Relaxed structures: Al4P2AsSb

Films of Al4P2AsSb with (010) faces were cut to different thicknesses. Each has the bulk's composition, and bare surfaces. Indices refer to the conventional cell of the ordered crystal (Cm). On the hexagonal axes of the simpler crystal in which As and Sb aren't told apart, (010) is of the type {11-20}. The in-plane lattice was held at the bulk's, and all atoms relaxed.

The (010) surface of Al4P2AsSb (Cm), 4.1 Å film, relaxed in PBE (VASP):
16
Lattice="7.0281 0 0 -2.343 13.2713 0 0 0 15.0282" pbc="T T F"
Sb 6.05 4.286 5.904
As 1.366 10.913 6.326
P 1.386 0.916 6.476
P 3.683 7.66 6.457
Al 1.056 3.122 7.192
Al 5.642 6.598 7.192
Al 0.962 13.127 7.326
Al 3.281 9.782 7.371
Al 4.452 3.147 7.657
Al 2.133 6.491 7.702
Al -0.116 9.758 7.837
Al 4.47 13.234 7.836
P 4.855 1.024 8.571
P 0.214 7.551 8.552
As 2.538 4.277 8.702
Sb 4.878 10.922 9.124

The (010) surface of Al4P2AsSb (Cm), 6.1 Å film, relaxed in PBE (VASP):
24
Lattice="7.0281 0 0 -2.343 13.2713 0 0 0 17.0565" pbc="T T F"
Sb 5.814 4.122 6.056
As 1.108 10.787 6.251
P 1.295 0.852 6.419
P 3.455 7.446 6.425
Al 3.224 9.734 6.836
Al 1.113 3.132 6.876
Al 5.604 6.635 6.946
Al 1.024 13.149 6.976
Al 0.249 0.332 8.528
P 4.882 0.932 8.528
Al 4.86 3.366 8.528
As 2.529 4.279 8.528
Al 2.471 6.801 8.528
P 0.137 7.575 8.528
Al 0.327 10.005 8.528
Sb 4.862 10.933 8.528
Al 5.604 6.635 10.111
Al 1.024 13.149 10.08
Al 1.113 3.132 10.18
Al 3.224 9.734 10.221
P 1.295 0.852 10.638
P 3.455 7.446 10.632
As 1.108 10.787 10.806
Sb 5.814 4.122 11.001

The (010) surface of Al4P2AsSb (Cm), 8.1 Å film, relaxed in PBE (VASP):
32
Lattice="7.0281 0 0 -2.343 13.2713 0 0 0 19.0847" pbc="T T F"
Sb 5.835 4.151 5.924
As 1.115 10.777 6.19
P 1.249 0.845 6.496
P 3.489 7.443 6.481
Al 3.184 9.72 6.938
Al 1.008 3.116 7.005
Al 5.601 6.569 7.063
Al 0.938 13.07 7.099
Al 4.735 3.289 8.244
Al 0.254 9.953 8.37
Al 0.116 0.27 8.497
Al 2.447 6.76 8.495
P 4.781 0.899 8.556
As 2.469 4.238 8.61
P 0.138 7.559 8.556
Sb 4.806 10.874 8.637
Sb 5.978 4.239 10.448
P 1.31 0.924 10.529
P 3.61 7.534 10.529
As 1.298 10.874 10.475
Al 3.618 0.125 10.589
Al -1.056 6.906 10.588
Al 1.426 3.318 10.715
Al 3.564 9.925 10.841
Al 2.11 6.434 11.985
Al 4.43 13.205 12.022
Al 4.356 3.085 12.147
Al -0.163 9.752 12.08
P 4.661 0.807 12.604
P 0.077 7.481 12.588
As 2.287 4.142 12.895
Sb 4.663 10.786 13.161

The (010) surface of Al4P2AsSb (Cm), 10.1 Å film, relaxed in PBE (VASP):
40
Lattice="7.0281 0 0 -2.343 13.2713 0 0 0 21.113" pbc="T T F"
Sb 5.8 4.132 5.964
As 1.055 10.756 6.231
P 1.244 0.822 6.506
P 3.446 7.403 6.497
Al 3.142 9.688 6.864
Al 1.003 3.095 6.958
Al 5.566 6.558 7.077
Al 0.933 13.059 7.113
Al 4.739 3.29 8.316
Al 0.22 9.945 8.437
Al 0.129 0.265 8.531
As 2.465 4.234 8.525
Al 2.415 6.735 8.53
Sb 4.788 10.882 8.469
P 4.796 0.892 8.568
P 0.111 7.546 8.581
Al 3.627 0.12 10.556
P 1.306 0.906 10.556
Al 1.407 3.295 10.556
Sb 5.925 4.186 10.556
Al -1.12 6.879 10.556
P 3.531 7.482 10.556
Al 3.48 9.874 10.556
As 1.217 10.851 10.556
P 4.796 0.892 12.545
P 0.111 7.546 12.532
Al 0.129 0.265 12.582
As 2.465 4.234 12.588
Al 2.415 6.735 12.583
Sb 4.788 10.882 12.644
Al 0.22 9.945 12.676
Al 4.739 3.29 12.797
Al 5.566 6.558 14.036
Al 0.933 13.059 14
Al 1.003 3.095 14.155
Al 3.142 9.688 14.249
P 1.244 0.822 14.607
P 3.446 7.403 14.616
As 1.055 10.756 14.882
Sb 5.8 4.132 15.149
